Relaxed structures: Mg2Si

In Mg2Si, one Mg atom in 16 was replaced by Ca, Ga or In. All runs used one cell of 24 atoms, in which the atoms and the lattice relaxed.

Ca substituting for Mg in Mg2Si (Fm-3m), 1 in 16, relaxed in r2SCAN (VASP):
{"group": "F-43m", "cell": {"a": 12.771}, "sites": [["Ca", "4d", 0.25, 0.25, 0.75], ["Mg", "4a", 0, 0, 0], ["Mg", "4b", 0, 0, 0.5], ["Mg", "4c", 0.25, 0.25, 0.25], ["Mg", "24f", 0, 0, 0.2508], ["Mg", "24g", 0.0033, 0.25, 0.25], ["Si", "16e", 0.1219, 0.1219, 0.6219], ["Si", "16e", 0.1249, 0.1249, 0.1249]]}

Ca substituting for Mg in Mg2Si (Fm-3m), 1 in 16, relaxed in PBEsol (VASP):
{"group": "F-43m", "cell": {"a": 12.75}, "sites": [["Ca", "4c", 0.25, 0.25, 0.25], ["Mg", "4a", 0, 0, 0], ["Mg", "4b", 0, 0, 0.5], ["Mg", "4d", 0.25, 0.25, 0.75], ["Mg", "24f", 0, 0, 0.2495], ["Mg", "24g", 0.0029, 0.25, 0.75], ["Si", "16e", 0.1224, 0.1224, 0.1224], ["Si", "16e", 0.1249, 0.1249, 0.6249]]}

Ga substituting for Mg in Mg2Si (Fm-3m), 1 in 16, relaxed in r2SCAN (VASP):
{"group": "F-43m", "cell": {"a": 12.619}, "sites": [["Ga", "4b", 0, 0, 0.5], ["Mg", "4a", 0, 0, 0], ["Mg", "4c", 0.25, 0.25, 0.25], ["Mg", "4d", 0.25, 0.25, 0.75], ["Mg", "24f", 0, 0, 0.2501], ["Mg", "24g", 0.0006, 0.25, 0.75], ["Si", "16e", 0.123, 0.123, 0.377], ["Si", "16e", 0.125, 0.125, 0.875]]}

Ga substituting for Mg in Mg2Si (Fm-3m), 1 in 16, relaxed in PBEsol (VASP):
{"group": "F-43m", "cell": {"a": 12.601}, "sites": [["Ga", "4d", 0.25, 0.25, 0.75], ["Mg", "4a", 0, 0, 0], ["Mg", "4b", 0, 0, 0.5], ["Mg", "4c", 0.25, 0.25, 0.25], ["Mg", "24f", 0, 0, 0.2492], ["Mg", "24g", 0.0004, 0.25, 0.25], ["Si", "16e", 0.125, 0.125, 0.125], ["Si", "16e", 0.1275, 0.1275, 0.6275]]}

In substituting for Mg in Mg2Si (Fm-3m), 1 in 16, relaxed in r2SCAN (VASP):
{"group": "F-43m", "cell": {"a": 12.68}, "sites": [["In", "4b", 0, 0, 0.5], ["Mg", "4a", 0, 0, 0], ["Mg", "4c", 0.25, 0.25, 0.25], ["Mg", "4d", 0.25, 0.25, 0.75], ["Mg", "24f", 0, 0, 0.2483], ["Mg", "24g", 0.0008, 0.25, 0.25], ["Si", "16e", 0.1251, 0.1251, 0.1251], ["Si", "16e", 0.1259, 0.1259, 0.6259]]}

In substituting for Mg in Mg2Si (Fm-3m), 1 in 16, relaxed in PBEsol (VASP):
{"group": "F-43m", "cell": {"a": 12.668}, "sites": [["In", "4c", 0.25, 0.25, 0.25], ["Mg", "4a", 0, 0, 0], ["Mg", "4b", 0, 0, 0.5], ["Mg", "4d", 0.25, 0.25, 0.75], ["Mg", "24f", 0, 0, 0.2491], ["Mg", "24g", 0.0017, 0.25, 0.75], ["Si", "16e", 0.1242, 0.1242, 0.3758], ["Si", "16e", 0.1249, 0.1249, 0.8751]]}

In substituting for Mg in Mg2Si (Fm-3m), 1 in 16, relaxed in LAK (VASP):
{"group": "F-43m", "cell": {"a": 12.681}, "sites": [["In", "4a", 0, 0, 0], ["Mg", "4b", 0, 0, 0.5], ["Mg", "4c", 0.25, 0.25, 0.25], ["Mg", "4d", 0.25, 0.25, 0.75], ["Mg", "24f", 0, 0, 0.252], ["Mg", "24g", 0.0004, 0.25, 0.25], ["Si", "16e", 0.1251, 0.1251, 0.3749], ["Si", "16e", 0.1265, 0.1265, 0.8735]]}
